Relaxed structures: InCN2

In InCN2, every In atom was replaced by Al, Ga or Tl. Each began in the structure of InCN2, and the atoms and the lattice relaxed within its symmetry.

InCN2 (P63/mmc), unstable to distortion according to a learned potential, relaxed in PBEsol (VASP):
{"group": "P6_3/mmc", "cell": {"a": 3.643, "c": 9.851}, "sites": [["C", "2d", "1/3", "2/3", 0.75], ["In", "2a", 0, 0, 0], ["N", "4f", "1/3", "2/3", 0.6238]]}

AlCN2 (P63/mmc), held on the lattice of InCN2, relaxed in PBEsol (VASP):
{"group": "P6_3/mmc", "cell": {"a": 3.643, "c": 9.851}, "sites": [["Al", "2a", 0, 0, 0], ["C", "2d", "1/3", "2/3", 0.75], ["N", "4f", "1/3", "2/3", 0.6223]]}
